Relaxed structures: YOs2

In YOs2, one Y atom in 12 was replaced by La, Gd or Hf. All runs used one cell of 36 atoms, in which the atoms and the lattice relaxed.

La substituting for Y in YOs2 (P63/mmc), 1 in 12, relaxed in PBEsol (VASP):
{"group": "P31m", "cell": {"a": 9.107, "c": 8.834}, "sites": [["La", "1a", 0, 0, 0.4371], ["Os", "3c", 0, 0.1628, 0.7547], ["Os", "3c", 0, 0.3335, 0.9998], ["Os", "3c", 0, 0.3422, 0.5003], ["Os", "3c", 0, 0.5035, 0.2495], ["Os", "6d", 0.1633, 0.8269, 0.248], ["Os", "6d", 0.1708, 0.505, 0.7494], ["Y", "1a", 0, 0, 0.0675], ["Y", "2b", "1/3", "2/3", 0.0648], ["Y", "2b", "1/3", "2/3", 0.4343], ["Y", "3c", 0, 0.6661, 0.9343], ["Y", "3c", 0, 0.6687, 0.5656]]}

Gd substituting for Y in YOs2 (P63/mmc), 1 in 12, spin-polarized, relaxed in PBEsol (VASP):
{"group": "P31m", "cell": {"a": 9.096, "c": 8.81}, "sites": [["Gd", "1a", 0, 0, 0.4349], ["Os", "3c", 0, 0.1621, 0.7507], ["Os", "3c", 0, 0.3334, 0], ["Os", "3c", 0, 0.3349, 0.5001], ["Os", "3c", 0, 0.5045, 0.2498], ["Os", "6d", 0.1622, 0.8284, 0.2497], ["Os", "6d", 0.1712, 0.5047, 0.7499], ["Y", "1a", 0, 0, 0.066], ["Y", "2b", "1/3", "2/3", 0.0654], ["Y", "2b", "1/3", "2/3", 0.4345], ["Y", "3c", 0, 0.6666, 0.9345], ["Y", "3c", 0, 0.6672, 0.5654]]}

Hf substituting for Y in YOs2 (P63/mmc), 1 in 12, relaxed in PBEsol (VASP):
{"group": "P31m", "cell": {"a": 9.08, "c": 8.785}, "sites": [["Hf", "1a", 0, 0, 0.4312], ["Os", "3c", 0, 0.1618, 0.7464], ["Os", "3c", 0, 0.3234, 0.4998], ["Os", "3c", 0, 0.3329, 0.0002], ["Os", "3c", 0, 0.5058, 0.251], ["Os", "6d", 0.1609, 0.831, 0.2516], ["Os", "6d", 0.1715, 0.5042, 0.7504], ["Y", "1a", 0, 0, 0.0619], ["Y", "2b", "1/3", "2/3", 0.0665], ["Y", "2b", "1/3", "2/3", 0.4348], ["Y", "3c", 0, 0.6647, 0.5655], ["Y", "3c", 0, 0.6669, 0.9347]]}

Hf substituting for Y in YOs2 (P63/mmc), 1 in 12, relaxed in r2SCAN (VASP):
{"group": "P31m", "cell": {"a": 9.112, "c": 8.896}, "sites": [["Hf", "1a", 0, 0, 0.4302], ["Os", "3c", 0, 0.162, 0.7461], ["Os", "3c", 0, 0.3215, 0.4997], ["Os", "3c", 0, 0.3321, 0.0003], ["Os", "3c", 0, 0.5061, 0.2513], ["Os", "6d", 0.1609, 0.8314, 0.2516], ["Os", "6d", 0.1716, 0.5041, 0.7504], ["Y", "1a", 0, 0, 0.0619], ["Y", "2b", "1/3", "2/3", 0.0671], ["Y", "2b", "1/3", "2/3", 0.4344], ["Y", "3c", 0, 0.6644, 0.5658], ["Y", "3c", 0, 0.6666, 0.9343]]}
